Relaxed structures: Nb2Fe

Films of Nb2Fe with (100) faces were cut to different thicknesses. Each has the bulk's composition, and bare surfaces. The in-plane lattice was held at the bulk's, and all atoms relaxed.

Nb2Fe (I4/mmm), spin-polarized, relaxed in r2SCAN:
{"group": "I4/mmm", "cell": {"a": 3.131, "c": 9.809}, "sites": [["Fe", "2a", 0, 0, 0], ["Nb", "4e", 0, 0, 0.3438]]}

The (100) surface of Nb2Fe (I4/mmm), 4.7 Å film, spin-polarized, relaxed in r2SCAN:
9
Lattice="3.1312 0 0 0 9.8088 0 0 0 16.1091" pbc="T T F"
Nb 1.566 1.344 6.482
Nb 1.566 8.464 6.482
Fe 1.566 4.904 6.875
Fe 0 0 8.055
Nb 0 3.117 8.055
Nb 0 6.691 8.055
Fe 1.566 4.904 9.234
Nb 1.566 1.344 9.627
Nb 1.566 8.464 9.627

The (100) surface of Nb2Fe (I4/mmm), 4.7 Å film, spin-polarized, relaxed in PBEsol:
9
Lattice="3.1089 0 0 0 9.4624 0 0 0 16.1091" pbc="T T F"
Nb 1.554 1.318 6.523
Nb 1.554 8.144 6.523
Fe 1.554 4.731 6.874
Fe 0 0 8.055
Nb 0 3.07 8.055
Nb 0 6.392 8.055
Fe 1.554 4.731 9.235
Nb 1.554 1.318 9.586
Nb 1.554 8.144 9.586

The (100) surface of Nb2Fe (I4/mmm), 6.2 Å film, spin-polarized, relaxed in r2SCAN:
12
Lattice="3.1312 0 0 0 9.8088 0 0 0 17.6636" pbc="T T F"
Nb 1.566 1.283 6.615
Fe 1.566 4.904 6.566
Nb 1.566 8.526 6.615
Nb 0 3.274 7.902
Nb 0 6.535 7.902
Fe 0 0 8.287
Fe 1.566 4.904 9.377
Nb 1.566 1.63 9.761
Nb 1.566 8.179 9.761
Nb 0 3.622 11.049
Nb 0 6.187 11.049
Fe 0 0 11.097

The (100) surface of Nb2Fe (I4/mmm), 6.2 Å film, spin-polarized, relaxed in PBEsol:
12
Lattice="3.1089 0 0 0 9.4624 0 0 0 17.6636" pbc="T T F"
Nb 1.554 1.27 6.593
Nb 1.554 8.193 6.593
Fe 1.554 4.731 6.805
Nb 0 3.205 7.962
Nb 0 6.257 7.962
Fe 0 0 8.158
Fe 1.554 4.731 9.505
Nb 1.554 1.526 9.702
Nb 1.554 7.936 9.702
Fe 0 0 10.858
Nb 0 3.461 11.071
Nb 0 6.001 11.071

The (100) surface of Nb2Fe (I4/mmm), 7.8 Å film, spin-polarized, relaxed in r2SCAN:
15
Lattice="3.1312 0 0 0 9.8088 0 0 0 19.2182" pbc="T T F"
Nb 1.566 1.339 6.529
Nb 1.566 8.47 6.529
Fe 1.566 4.904 6.658
Nb 0 3.295 7.954
Nb 0 6.513 7.954
Fe 0 0 8.142
Nb 1.566 1.56 9.609
Fe 1.566 4.904 9.609
Nb 1.566 8.249 9.609
Fe 0 0 11.076
Nb 0 3.295 11.265
Nb 0 6.513 11.265
Fe 1.566 4.904 12.56
Nb 1.566 1.339 12.689
Nb 1.566 8.47 12.689

The (100) surface of Nb2Fe (I4/mmm), 7.8 Å film, spin-polarized, relaxed in PBEsol:
15
Lattice="3.1089 0 0 0 9.4624 0 0 0 19.2182" pbc="T T F"
Nb 1.554 1.281 6.564
Nb 1.554 8.182 6.564
Fe 1.554 4.731 6.767
Nb 0 3.214 7.979
Nb 0 6.248 7.979
Fe 0 0 8.191
Nb 1.554 1.528 9.609
Fe 1.554 4.731 9.609
Nb 1.554 7.934 9.609
Fe 0 0 11.027
Nb 0 3.214 11.239
Nb 0 6.248 11.239
Fe 1.554 4.731 12.452
Nb 1.554 1.281 12.654
Nb 1.554 8.182 12.654
